FeRh2Al4 (I4/mmm)

FeRh2Al4 was modelled from FeCo2Al4 (I4/mmm) by replacing Co by Rh.

Method
We optimised the atoms and lattice with plane-wave r2SCAN in VASP, keeping the symmetry. For comparison we relaxed it with the machine-learned potential MACE-MPA-0.

Computing times, on virtual CPUs of a shared Intel Xeon server
Method | k-points | One run
r2SCAN (VASP) | 9×9×9 | not given
r2SCAN-L (VASP) | 9×9×9 | not given
RPA@PBEsol (VASP) | n/a | not given
MACE-MPA-0 | n/a | under 1 s on 1 CPU
PBEsol+DMFT (w2dynamics) | 10×10×10 | 7.3 min on 8 CPUs
One run is the wall time to compute the 7-atom cell from scratch, at fixed geometry with those k-points, plus any analysis of its bands, orbitals and charges, which differs between methods. The RPA's time for a cell covers about twenty starts of its program, on the primitive cell and several k-meshes, which count as one run. DMFT's k-points and times are for primitive cells, which can have fewer atoms, and one run covers its bands and all the iterations of its loop.

The properties listed below are for a state with no moment on Fe. The density of states is a broadened average over interpolated bands, and can be 20% or more from the value at the Fermi level itself.

Properties
Formation energy (eV/atom): r2SCAN gives −0.686, MACE-MPA-0 gives −0.717
Volume per atom (Å³): r2SCAN gives 14.10, MACE-MPA-0 gives 14.45
Bulk modulus (GPa): r2SCAN gives 174, MACE-MPA-0 gives 155
Density of states at E_F (states/eV per atom): r2SCAN gives 0.36
Shear modulus (GPa): r2SCAN gives 101, MACE-MPA-0 gives 88
Debye temperature from elasticity (K): r2SCAN gives 552, MACE-MPA-0 gives 518

It has no band gap in r2SCAN, and the states at the Fermi level are mainly Rh d and Fe d. Dynamical mean-field theory (PBEsol+DMFT in w2dynamics; U = 6.6 eV and J = 0.82 eV on Fe d; U = 4.5 eV and J = 0.67 eV on Rh d) describes the paramagnet at 600 K. Such results depend on U and J. The paramagnet is a Fermi liquid. It has a mass enhancement of 1.2 and no large unscreened d moment.

Stability
At 0 K, MACE-MPA-0 finds no imaginary vibration in a supercell of 56 atoms. The RPA's numerical error is about 5 meV per atom in a crystal with a clear gap and 15 in one without, or at times three times that, so it doesn't resolve smaller differences. Its formation energies count from magnetic elements whose own energies can be 0.1 to 0.2 eV per atom off. In RPA@PBEsol (VASP), at the r2SCAN geometry and so with some strain energy, this crystal's formation energy from the elements is −0.674 eV/atom.

Structure
data_FeRh2Al4
_symmetry_space_group_name_H-M 'I4/mmm'
_symmetry_Int_Tables_number 139
_cell_length_a 5.801
_cell_length_b 5.801
_cell_length_c 5.863
_cell_angle_alpha 90
_cell_angle_beta 90
_cell_angle_gamma 90
loop_
_atom_site_label
_atom_site_fract_x
_atom_site_fract_y
_atom_site_fract_z
Al1 0.25 0.25 0.25
Fe1 0 0 0
Rh1 0 0.5 0